Relaxed structures: SnGeSe2

In a sheet of SnGeSe2, a fraction x of the Se atoms was replaced by Te. Every composition used one cell of 8 atoms with 4 of these sites, and the atoms and the in-plane lattice relaxed.

A sheet of Sn2Ge2TeSe3, relaxed in PBEsol (GPAW):
8
Lattice="4.4111 4.1176 0 -4.4111 4.1176 0 0 0 15.7674" pbc="T T F"
Se -2.138 5.15 6.479
Se 2.273 5.144 6.479
Ge 0.592 3.088 6.634
Ge 0.54 7.206 6.568
Sn 2.591 5.085 9.135
Sn -1.82 5.209 9.135
Se 0.189 7.206 9.051
Te 0.225 3.088 9.363

A sheet of SnGeTeSe, relaxed in PBEsol (GPAW):
8
Lattice="4.3491 4.2345 0 -4.3377 4.2218 0 0 0 15.8085" pbc="T T F"
Te -1.956 5.275 6.283
Se 2.24 5.283 6.539
Ge 0.466 7.238 6.629
Ge 0.485 3.365 6.684
Sn -1.805 5.353 9.143
Se 0.227 7.383 9.12
Sn 2.576 5.21 9.201
Te 0.236 3.178 9.407

A sheet of Sn2Ge2Te3Se, relaxed in PBEsol (GPAW):
8
Lattice="4.3979 4.3235 0 -4.3979 4.3235 0 0 0 15.877" pbc="T T F"
Te -1.87 5.404 6.293
Se 2.269 5.404 6.551
Ge 0.46 3.529 6.664
Ge 0.46 7.28 6.664
Sn -1.95 5.404 9.148
Sn 2.56 5.404 9.22
Te 0.257 3.273 9.366
Te 0.257 7.536 9.366
